Relaxed structures: YCu2BiO2Se2

In YCu2BiO2Se2, one Se atom in 8 (site 1 of 2) was replaced by P, S or Br. All runs used one cell of 32 atoms, in which the atoms and the lattice relaxed.

YCu2BiO2Se2 (P4mm), relaxed in N12 (VASP):
{"group": "P4mm", "cell": {"a": 3.867, "c": 8.71}, "sites": [["Bi", "1b", 0.5, 0.5, 0.2706], ["Cu", "2c", 0, 0.5, 0.6459], ["O", "2c", 0, 0.5, 0.1287], ["Se", "1a", 0, 0, 0.4685], ["Se", "1b", 0.5, 0.5, 0.8254], ["Y", "1a", 0, 0, 0.9992]]}

YCu2BiO2Se2 (P4mm), relaxed in HSEsol (our DFT code):
{"group": "P4mm", "cell": {"a": 3.856, "c": 8.763}, "sites": [["Bi", "1b", 0.5, 0.5, 0.2693], ["Cu", "2c", 0, 0.5, 0.643], ["O", "2c", 0, 0.5, 0.1316], ["Se", "1a", 0, 0, 0.4677], ["Se", "1b", 0.5, 0.5, 0.8254], ["Y", "1a", 0, 0, 0.0015]]}

YCu2BiO2Se2 (P4mm), relaxed in HSE06 (our DFT code):
{"group": "P4mm", "cell": {"a": 3.893, "c": 8.901}, "sites": [["Bi", "1b", 0.5, 0.5, 0.268], ["Cu", "2c", 0, 0.5, 0.6423], ["O", "2c", 0, 0.5, 0.1318], ["Se", "1a", 0, 0, 0.4673], ["Se", "1b", 0.5, 0.5, 0.8256], ["Y", "1a", 0, 0, 0.0038]]}

P substituting for Se (site 1 of 2) in YCu2BiO2Se2 (P4mm), 1 in 8, spin-polarized, relaxed in r2SCAN (our DFT code):
{"group": "I4mm", "cell": {"a": 7.76, "c": 17.831}, "sites": [["Bi", "8c", 0.2476, 0.2476, 0.3651], ["Cu", "8d", 0, 0.2353, 0.1853], ["Cu", "8d", 0, 0.2471, 0.6764], ["O", "8d", 0, 0.2499, 0.4344], ["O", "8d", 0, 0.2514, 0.9334], ["P", "2a", 0, 0, 0.2635], ["Se", "2a", 0, 0, 0.7645], ["Se", "4b", 0, 0.5, 0.2606], ["Se", "8c", 0.2487, 0.2487, 0.0878], ["Y", "2a", 0, 0, 0.4998], ["Y", "2a", 0, 0, 0.997], ["Y", "4b", 0, 0.5, 0.4992]]}

P substituting for Se (site 1 of 2) in YCu2BiO2Se2 (P4mm), 1 in 8, spin-polarized, relaxed in PBEsol (our DFT code):
{"group": "I4mm", "cell": {"a": 7.713, "c": 17.501}, "sites": [["Bi", "8c", 0.2473, 0.2473, 0.3633], ["Cu", "8d", 0, 0.237, 0.1837], ["Cu", "8d", 0, 0.2483, 0.6759], ["O", "8d", 0, 0.2498, 0.4353], ["O", "8d", 0, 0.2514, 0.934], ["P", "2a", 0, 0, 0.2639], ["Se", "2a", 0, 0, 0.7653], ["Se", "4b", 0, 0.5, 0.2622], ["Se", "8c", 0.2483, 0.2483, 0.0881], ["Y", "2a", 0, 0, 0.5009], ["Y", "2a", 0, 0, 0.9978], ["Y", "4b", 0, 0.5, 0.0002]]}

P substituting for Se (site 1 of 2) in YCu2BiO2Se2 (P4mm), 1 in 8, spin-polarized, relaxed in N12 (VASP):
{"group": "I4mm", "cell": {"a": 7.711, "c": 17.475}, "sites": [["Bi", "8c", 0.2465, 0.2465, 0.3633], ["Cu", "8d", 0, 0.238, 0.1845], ["Cu", "8d", 0, 0.2491, 0.676], ["O", "8d", 0, 0.2494, 0.4356], ["O", "8d", 0, 0.2518, 0.9336], ["P", "2a", 0, 0, 0.2645], ["Se", "2a", 0, 0, 0.7651], ["Se", "4b", 0, 0.5, 0.2631], ["Se", "8c", 0.2475, 0.2475, 0.0879], ["Y", "2a", 0, 0, 0.5009], ["Y", "2a", 0, 0, 0.996], ["Y", "4b", 0, 0.5, 0.4992]]}

P substituting for Se (site 1 of 2) in YCu2BiO2Se2 (P4mm), 1 in 8, spin-polarized, relaxed in r2SCAN+D3(BJ) (our DFT code):
{"group": "I4mm", "cell": {"a": 7.724, "c": 17.643}, "sites": [["Bi", "8c", 0.2475, 0.2475, 0.3644], ["Cu", "8d", 0, 0.2359, 0.1848], ["Cu", "8d", 0, 0.2475, 0.6764], ["O", "8d", 0, 0.2499, 0.4345], ["O", "8d", 0, 0.2514, 0.9334], ["P", "2a", 0, 0, 0.2638], ["Se", "2a", 0, 0, 0.765], ["Se", "4b", 0, 0.5, 0.2613], ["Se", "8c", 0.2486, 0.2486, 0.0876], ["Y", "2a", 0, 0, 0.5006], ["Y", "2a", 0, 0, 0.9978], ["Y", "4b", 0, 0.5, 0]]}

S substituting for Se (site 1 of 2) in YCu2BiO2Se2 (P4mm), 1 in 8, relaxed in r2SCAN (our DFT code):
{"group": "I4mm", "cell": {"a": 7.767, "c": 17.677}, "sites": [["Bi", "8c", 0.2497, 0.2497, 0.3648], ["Cu", "8d", 0, 0.2417, 0.1824], ["Cu", "8d", 0, 0.2499, 0.677], ["O", "8d", 0, 0.2496, 0.4342], ["O", "8d", 0, 0.25, 0.9336], ["S", "2a", 0, 0, 0.2622], ["Se", "2a", 0, 0, 0.7645], ["Se", "4b", 0, 0.5, 0.2642], ["Se", "8c", 0.2484, 0.2484, 0.088], ["Y", "2a", 0, 0, 0.5001], ["Y", "2a", 0, 0, 0.9993], ["Y", "4b", 0, 0.5, 0.4996]]}

S substituting for Se (site 1 of 2) in YCu2BiO2Se2 (P4mm), 1 in 8, relaxed in PBEsol (our DFT code):
{"group": "I4mm", "cell": {"a": 7.722, "c": 17.337}, "sites": [["Bi", "8c", 0.2493, 0.2493, 0.363], ["Cu", "8d", 0, 0.2419, 0.1817], ["Cu", "8d", 0, 0.2502, 0.6762], ["O", "8d", 0, 0.2494, 0.435], ["O", "8d", 0, 0.2502, 0.9341], ["S", "2a", 0, 0, 0.2632], ["Se", "2a", 0, 0, 0.7653], ["Se", "4b", 0, 0.5, 0.2652], ["Se", "8c", 0.2479, 0.2479, 0.088], ["Y", "2a", 0, 0, 0.0001], ["Y", "2a", 0, 0, 0.5015], ["Y", "4b", 0, 0.5, 0.0007]]}

S substituting for Se (site 1 of 2) in YCu2BiO2Se2 (P4mm), 1 in 8, relaxed in N12 (VASP):
{"group": "I4mm", "cell": {"a": 7.721, "c": 17.319}, "sites": [["Bi", "8c", 0.2492, 0.2492, 0.3634], ["Cu", "8d", 0, 0.2423, 0.1818], ["Cu", "8d", 0, 0.2505, 0.6763], ["O", "8d", 0, 0.2493, 0.4352], ["O", "8d", 0, 0.2502, 0.9341], ["S", "2a", 0, 0, 0.2629], ["Se", "2a", 0, 0, 0.7654], ["Se", "4b", 0, 0.5, 0.2656], ["Se", "8c", 0.2478, 0.2478, 0.0876], ["Y", "2a", 0, 0, 0.5013], ["Y", "2a", 0, 0, 0.9994], ["Y", "4b", 0, 0.5, 0.0001]]}

S substituting for Se (site 1 of 2) in YCu2BiO2Se2 (P4mm), 1 in 8, relaxed in r2SCAN+D3(BJ) (our DFT code):
{"group": "I4mm", "cell": {"a": 7.731, "c": 17.494}, "sites": [["Bi", "8c", 0.2495, 0.2495, 0.364], ["Cu", "8d", 0, 0.2419, 0.1822], ["Cu", "8d", 0, 0.2501, 0.6769], ["O", "8d", 0, 0.2495, 0.4342], ["O", "8d", 0, 0.2501, 0.9335], ["S", "2a", 0, 0, 0.263], ["Se", "2a", 0, 0, 0.7651], ["Se", "4b", 0, 0.5, 0.2648], ["Se", "8c", 0.2482, 0.2482, 0.0878], ["Y", "2a", 0, 0, 0.501], ["Y", "2a", 0, 0, 0.9999], ["Y", "4b", 0, 0.5, 0.0003]]}

S substituting for Se (site 1 of 2) in YCu2BiO2Se2 (P4mm), 1 in 8, relaxed in HSEsol (our DFT code):
{"group": "I4mm", "cell": {"a": 7.699, "c": 17.441}, "sites": [["Bi", "8c", 0.2495, 0.2495, 0.3644], ["Cu", "8d", 0, 0.2431, 0.1825], ["Cu", "8d", 0, 0.2506, 0.6775], ["O", "8d", 0, 0.2495, 0.4339], ["O", "8d", 0, 0.2501, 0.9331], ["S", "2a", 0, 0, 0.2636], ["Se", "2a", 0, 0, 0.7656], ["Se", "4b", 0, 0.5, 0.2659], ["Se", "8c", 0.2482, 0.2482, 0.0875], ["Y", "2a", 0, 0, 0.4999], ["Y", "2a", 0, 0, 0.9988], ["Y", "4b", 0, 0.5, 0.4992]]}

S substituting for Se (site 1 of 2) in YCu2BiO2Se2 (P4mm), 1 in 8, relaxed in HSE06 (our DFT code):
{"group": "I4mm", "cell": {"a": 7.772, "c": 17.716}, "sites": [["Bi", "8c", 0.2498, 0.2498, 0.3652], ["Cu", "8d", 0, 0.2433, 0.1829], ["Cu", "8d", 0, 0.2507, 0.6779], ["O", "8d", 0, 0.2496, 0.4337], ["O", "8d", 0, 0.25, 0.9331], ["S", "2a", 0, 0, 0.2634], ["Se", "2a", 0, 0, 0.7658], ["Se", "4b", 0, 0.5, 0.2662], ["Se", "8c", 0.2483, 0.2483, 0.0873], ["Y", "2a", 0, 0, 0.4986], ["Y", "2a", 0, 0, 0.9979], ["Y", "4b", 0, 0.5, 0.4981]]}

Br substituting for Se (site 1 of 2) in YCu2BiO2Se2 (P4mm), 1 in 8, relaxed in r2SCAN (our DFT code) (doubtful: the cell, or its vacuum, may be too small for this result):
{"group": "I4mm", "cell": {"a": 7.914, "c": 17.797}, "sites": [["Bi", "8c", 0.2496, 0.2496, 0.8686], ["Br", "2a", 0, 0, 0.2656], ["Cu", "8d", 0, 0.2324, 0.682], ["Cu", "8d", 0, 0.3388, 0.1582], ["O", "8d", 0, 0.2472, 0.9368], ["O", "8d", 0, 0.2481, 0.4361], ["Se", "2a", 0, 0, 0.772], ["Se", "4b", 0, 0.5, 0.2756], ["Se", "8c", 0.2489, 0.2489, 0.5917], ["Y", "2a", 0, 0, 0.0007], ["Y", "2a", 0, 0, 0.4999], ["Y", "4b", 0, 0.5, 0.4954]]}

Br substituting for Se (site 1 of 2) in YCu2BiO2Se2 (P4mm), 1 in 8, relaxed in PBEsol (our DFT code) (doubtful: the cell, or its vacuum, may be too small for this result):
{"group": "I4mm", "cell": {"a": 7.868, "c": 17.464}, "sites": [["Bi", "8c", 0.2495, 0.2495, 0.8667], ["Br", "2a", 0, 0, 0.2627], ["Cu", "8d", 0, 0.231, 0.6806], ["Cu", "8d", 0, 0.3357, 0.1598], ["O", "8d", 0, 0.2469, 0.9373], ["O", "8d", 0, 0.248, 0.4364], ["Se", "2a", 0, 0, 0.7732], ["Se", "4b", 0, 0.5, 0.2769], ["Se", "8c", 0.2492, 0.2492, 0.5917], ["Y", "2a", 0, 0, 0.0018], ["Y", "2a", 0, 0, 0.501], ["Y", "4b", 0, 0.5, 0.4959]]}

Br substituting for Se (site 1 of 2) in YCu2BiO2Se2 (P4mm), 1 in 8, relaxed in N12 (VASP) (doubtful: the cell, or its vacuum, may be too small for this result):
{"group": "I4mm", "cell": {"a": 7.875, "c": 17.499}, "sites": [["Bi", "8c", 0.2498, 0.2498, 0.8679], ["Br", "2a", 0, 0, 0.2658], ["Cu", "8d", 0, 0.2291, 0.6789], ["Cu", "8d", 0, 0.3352, 0.1601], ["O", "8d", 0, 0.2473, 0.9376], ["O", "8d", 0, 0.2482, 0.437], ["Se", "2a", 0, 0, 0.7727], ["Se", "4b", 0, 0.5, 0.2761], ["Se", "8c", 0.2495, 0.2495, 0.5912], ["Y", "2a", 0, 0, 0.5008], ["Y", "2a", 0, 0, 0.9998], ["Y", "4b", 0, 0.5, 0.4959]]}

Br substituting for Se (site 1 of 2) in YCu2BiO2Se2 (P4mm), 1 in 8, relaxed in r2SCAN+D3(BJ) (our DFT code) (doubtful: the cell, or its vacuum, may be too small for this result):
{"group": "I4mm", "cell": {"a": 7.873, "c": 17.592}, "sites": [["Bi", "8c", 0.2495, 0.2495, 0.8678], ["Br", "2a", 0, 0, 0.2617], ["Cu", "8d", 0, 0.2326, 0.6819], ["Cu", "8d", 0, 0.336, 0.1594], ["O", "8d", 0, 0.2471, 0.9368], ["O", "8d", 0, 0.248, 0.4359], ["Se", "2a", 0, 0, 0.7728], ["Se", "4b", 0, 0.5, 0.2763], ["Se", "8c", 0.249, 0.249, 0.5912], ["Y", "2a", 0, 0, 0.0019], ["Y", "2a", 0, 0, 0.5007], ["Y", "4b", 0, 0.5, 0.4962]]}

Br substituting for Se (site 1 of 2) in YCu2BiO2Se2 (P4mm), 1 in 8, relaxed in HSE06 (our DFT code) (doubtful: the cell, or its vacuum, may be too small for this result):
{"group": "I4mm", "cell": {"a": 7.912, "c": 17.77}, "sites": [["Bi", "8c", 0.2484, 0.2484, 0.8687], ["Br", "2a", 0, 0, 0.2601], ["Cu", "8d", 0, 0.2386, 0.6844], ["Cu", "8d", 0, 0.313, 0.1637], ["O", "8d", 0, 0.2479, 0.9359], ["O", "8d", 0, 0.2491, 0.4345], ["Se", "2a", 0, 0, 0.7728], ["Se", "4b", 0, 0.5, 0.2731], ["Se", "8c", 0.2467, 0.2467, 0.5901], ["Y", "2a", 0, 0, 0.4971], ["Y", "2a", 0, 0, 0.999], ["Y", "4b", 0, 0.5, 0.4947]]}
